Relaxed structures: V2MoCo

One point defect at a time was put into V2MoCo: Co vacancy; V-on-Co antisite; Mo vacancy. The perfect cell has 32 atoms. Its lattice was held, and the atoms relaxed.

V2MoCo (Fm-3m), spin-polarized, relaxed in r2SCAN:
{"group": "Fm-3m", "cell": {"a": 5.94}, "sites": [["Co", "4b", 0, 0, 0.5], ["Mo", "4a", 0, 0, 0], ["V", "8c", 0.25, 0.25, 0.25]]}

V2MoCo (Fm-3m), spin-polarized, relaxed in r2SCAN+rVV10:
{"group": "Fm-3m", "cell": {"a": 5.923}, "sites": [["Co", "4b", 0, 0, 0.5], ["Mo", "4a", 0, 0, 0], ["V", "8c", 0.25, 0.25, 0.25]]}

A neutral Co vacancy in V2MoCo (Fm-3m), 32-atom cell, spin-polarized, relaxed in r2SCAN:
{"group": "Fm-3m", "cell": {"a": 11.88}, "sites": [["Co", "4a", 0, 0, 0], ["Co", "24d", 0, 0.25, 0.25], ["Mo", "8c", 0.25, 0.25, 0.25], ["Mo", "24e", 0, 0, 0.2492], ["V", "32f", 0.1236, 0.1236, 0.3764], ["V", "32f", 0.1252, 0.1252, 0.1252]]}

A neutral Co vacancy in V2MoCo (Fm-3m), 32-atom cell, spin-polarized, relaxed in PBEsol:
{"group": "Fm-3m", "cell": {"a": 11.765}, "sites": [["Co", "4a", 0, 0, 0], ["Co", "24d", 0, 0.25, 0.25], ["Mo", "8c", 0.25, 0.25, 0.25], ["Mo", "24e", 0, 0, 0.2487], ["V", "32f", 0.1232, 0.1232, 0.3768], ["V", "32f", 0.1251, 0.1251, 0.1251]]}

A neutral Co vacancy in V2MoCo (Fm-3m), 32-atom cell, spin-polarized, relaxed in r2SCAN+rVV10:
{"group": "Fm-3m", "cell": {"a": 11.847}, "sites": [["Co", "4a", 0, 0, 0], ["Co", "24d", 0, 0.25, 0.25], ["Mo", "8c", 0.25, 0.25, 0.25], ["Mo", "24e", 0, 0, 0.2491], ["V", "32f", 0.1235, 0.1235, 0.3765], ["V", "32f", 0.1252, 0.1252, 0.1252]]}

A neutral V-on-Co antisite in V2MoCo (Fm-3m), 32-atom cell, spin-polarized, relaxed in r2SCAN:
{"group": "Fm-3m", "cell": {"a": 11.88}, "sites": [["Co", "4a", 0, 0, 0], ["Co", "24d", 0, 0.25, 0.25], ["Mo", "8c", 0.25, 0.25, 0.25], ["Mo", "24e", 0, 0, 0.248], ["V", "4b", 0, 0, 0.5], ["V", "32f", 0.1247, 0.1247, 0.1247], ["V", "32f", 0.1251, 0.1251, 0.3749]]}

A neutral V-on-Co antisite in V2MoCo (Fm-3m), 32-atom cell, spin-polarized, relaxed in PBEsol:
{"group": "Fm-3m", "cell": {"a": 11.765}, "sites": [["Co", "4a", 0, 0, 0], ["Co", "24d", 0, 0.25, 0.25], ["Mo", "8c", 0.25, 0.25, 0.25], ["Mo", "24e", 0, 0, 0.2474], ["V", "4b", 0, 0, 0.5], ["V", "32f", 0.1247, 0.1247, 0.3753], ["V", "32f", 0.1249, 0.1249, 0.1249]]}

A neutral V-on-Co antisite in V2MoCo (Fm-3m), 32-atom cell, spin-polarized, relaxed in r2SCAN+rVV10:
{"group": "Fm-3m", "cell": {"a": 11.847}, "sites": [["Co", "4a", 0, 0, 0], ["Co", "24d", 0, 0.25, 0.25], ["Mo", "8c", 0.25, 0.25, 0.25], ["Mo", "24e", 0, 0, 0.2479], ["V", "4b", 0, 0, 0.5], ["V", "32f", 0.1247, 0.1247, 0.1247], ["V", "32f", 0.1251, 0.1251, 0.3749]]}

A neutral Mo vacancy in V2MoCo (Fm-3m), 32-atom cell, spin-polarized, relaxed in r2SCAN:
{"group": "Fm-3m", "cell": {"a": 11.88}, "sites": [["Co", "8c", 0.25, 0.25, 0.25], ["Co", "24e", 0, 0, 0.2514], ["Mo", "4b", 0, 0, 0.5], ["Mo", "24d", 0, 0.25, 0.25], ["V", "32f", 0.1197, 0.1197, 0.1197], ["V", "32f", 0.1265, 0.1265, 0.3735]]}

A neutral Mo vacancy in V2MoCo (Fm-3m), 32-atom cell, spin-polarized, relaxed in PBEsol:
{"group": "Fm-3m", "cell": {"a": 11.765}, "sites": [["Co", "8c", 0.25, 0.25, 0.25], ["Co", "24e", 0, 0, 0.2535], ["Mo", "4b", 0, 0, 0.5], ["Mo", "24d", 0, 0.25, 0.25], ["V", "32f", 0.1186, 0.1186, 0.1186], ["V", "32f", 0.1269, 0.1269, 0.3731]]}

A neutral Mo vacancy in V2MoCo (Fm-3m), 32-atom cell, spin-polarized, relaxed in r2SCAN+rVV10:
{"group": "Fm-3m", "cell": {"a": 11.847}, "sites": [["Co", "8c", 0.25, 0.25, 0.25], ["Co", "24e", 0, 0, 0.2515], ["Mo", "4b", 0, 0, 0.5], ["Mo", "24d", 0, 0.25, 0.25], ["V", "32f", 0.1195, 0.1195, 0.1195], ["V", "32f", 0.1266, 0.1266, 0.3734]]}
